Relaxed structures: Ga3AlP4

A uniaxial stress strained Ga3AlP4 along [0001]. Positive strain is tensile. Indices refer to the conventional cell of the ordered crystal (R3m). On the cubic axes of the simpler crystal in which Al and Ga aren't told apart, [0001] is of the type <111>. The atoms and the rest of the lattice relaxed, so that the only stress is the imposed one.

Ga3AlP4 (R3m), -0.8% uniaxial strain along [0001], relaxed in PBEsol (Quantum ESPRESSO):
{"group": "R3m", "cell": {"a": 3.856, "c": 37.414}, "sites": [["Al", "3a", 0, 0, 0.9999], ["Ga", "3a", 0, 0, 0.2497], ["Ga", "3a", 0, 0, 0.4998], ["Ga", "3a", 0, 0, 0.7501], ["P", "3a", 0, 0, 0.0628], ["P", "3a", 0, 0, 0.3126], ["P", "3a", 0, 0, 0.5625], ["P", "3a", 0, 0, 0.8127]]}

Ga3AlP4 (R3m), -0.8% uniaxial strain along [0001], relaxed in r2SCAN (VASP):
{"group": "R3m", "cell": {"a": 3.864, "c": 37.481}, "sites": [["Al", "3a", 0, 0, 0.0002], ["Ga", "3a", 0, 0, 0.25], ["Ga", "3a", 0, 0, 0.5002], ["Ga", "3a", 0, 0, 0.7502], ["P", "3a", 0, 0, 0.1873], ["P", "3a", 0, 0, 0.4375], ["P", "3a", 0, 0, 0.6873], ["P", "3a", 0, 0, 0.9373]]}

Ga3AlP4 (R3m), -1.6% uniaxial strain along [0001], relaxed in PBEsol (Quantum ESPRESSO):
{"group": "R3m", "cell": {"a": 3.862, "c": 37.112}, "sites": [["Al", "3a", 0, 0, 0.0003], ["Ga", "3a", 0, 0, 0.2501], ["Ga", "3a", 0, 0, 0.5003], ["Ga", "3a", 0, 0, 0.7504], ["P", "3a", 0, 0, 0.1872], ["P", "3a", 0, 0, 0.4374], ["P", "3a", 0, 0, 0.6873], ["P", "3a", 0, 0, 0.9371]]}

Ga3AlP4 (R3m), -1.6% uniaxial strain along [0001], relaxed in r2SCAN (VASP):
{"group": "R3m", "cell": {"a": 3.87, "c": 37.179}, "sites": [["Al", "3a", 0, 0, 0.0003], ["Ga", "3a", 0, 0, 0.2501], ["Ga", "3a", 0, 0, 0.5003], ["Ga", "3a", 0, 0, 0.7503], ["P", "3a", 0, 0, 0.1872], ["P", "3a", 0, 0, 0.4374], ["P", "3a", 0, 0, 0.6872], ["P", "3a", 0, 0, 0.9372]]}

Ga3AlP4 (R3m), -2.4% uniaxial strain along [0001], relaxed in PBEsol (Quantum ESPRESSO):
{"group": "R3m", "cell": {"a": 3.869, "c": 36.81}, "sites": [["Al", "3a", 0, 0, 0.9996], ["Ga", "3a", 0, 0, 0.2495], ["Ga", "3a", 0, 0, 0.4996], ["Ga", "3a", 0, 0, 0.7498], ["P", "3a", 0, 0, 0.063], ["P", "3a", 0, 0, 0.3129], ["P", "3a", 0, 0, 0.5628], ["P", "3a", 0, 0, 0.8129]]}

Ga3AlP4 (R3m), -2.4% uniaxial strain along [0001], relaxed in r2SCAN (VASP):
{"group": "R3m", "cell": {"a": 3.876, "c": 36.877}, "sites": [["Al", "3a", 0, 0, 0.9996], ["Ga", "3a", 0, 0, 0.2496], ["Ga", "3a", 0, 0, 0.4996], ["Ga", "3a", 0, 0, 0.7498], ["P", "3a", 0, 0, 0.0629], ["P", "3a", 0, 0, 0.313], ["P", "3a", 0, 0, 0.5628], ["P", "3a", 0, 0, 0.8129]]}

Ga3AlP4 (R3m), -2.4% uniaxial strain along [0001], other dimensions held, relaxed in PBEsol (Quantum ESPRESSO):
{"group": "R3m", "cell": {"a": 3.85, "c": 36.81}, "sites": [["Al", "3a", 0, 0, 0.0003], ["Ga", "3a", 0, 0, 0.2502], ["Ga", "3a", 0, 0, 0.5004], ["Ga", "3a", 0, 0, 0.7505], ["P", "3a", 0, 0, 0.1871], ["P", "3a", 0, 0, 0.4373], ["P", "3a", 0, 0, 0.6872], ["P", "3a", 0, 0, 0.9371]]}

Ga3AlP4 (R3m), -2.4% uniaxial strain along [0001], other dimensions held, relaxed in r2SCAN (VASP):
{"group": "R3m", "cell": {"a": 3.858, "c": 36.877}, "sites": [["Al", "3a", 0, 0, 0.9996], ["Ga", "3a", 0, 0, 0.2496], ["Ga", "3a", 0, 0, 0.4996], ["Ga", "3a", 0, 0, 0.7498], ["P", "3a", 0, 0, 0.0628], ["P", "3a", 0, 0, 0.3129], ["P", "3a", 0, 0, 0.5627], ["P", "3a", 0, 0, 0.8129]]}
